Relaxed structures: Sn4SeS3

Sheets with different numbers of (001) layers were taken from layered Sn4SeS3, stacked as in the bulk. Indices refer to the conventional cell of the ordered crystal (Pm). Each sheet stands free in vacuum, and its atoms and in-plane lattice relaxed.

A sheet of Sn4SeS3 (Pm), 1 layer, relaxed in rev-vdW-DF2 (VASP):
8
Lattice="4.3307 0 0 0 4.0884 0 0 0 21.5688" pbc="T T F"
Sn 1.856 1.022 6.547
Se 4.212 3.066 6.736
S 2.058 1.022 9.16
Sn 3.825 3.066 9.467
Sn 0.464 1.022 12.157
S 2.228 3.066 12.465
S 0.064 1.022 14.748
Sn 2.616 3.066 15.045

A sheet of Sn4SeS3 (Pm), 2 layers, relaxed in rev-vdW-DF2 (VASP):
16
Lattice="4.3511 0 0 0 4.0768 0 0 0 32.9329" pbc="T T F"
Sn 1.847 1.019 6.536
Se 4.227 3.058 6.723
S 2.063 1.019 9.151
Sn 3.831 3.058 9.458
Sn 0.505 1.019 12.14
S 2.258 3.058 12.442
S 0.088 1.019 14.753
Sn 2.68 3.058 15.049
Sn 1.8 1.019 17.864
Se 4.236 3.058 18.125
S 2.072 1.019 20.511
Sn 3.808 3.058 20.866
Sn 0.492 1.019 23.538
S 2.259 3.058 23.846
S 0.084 1.019 26.132
Sn 2.656 3.058 26.428
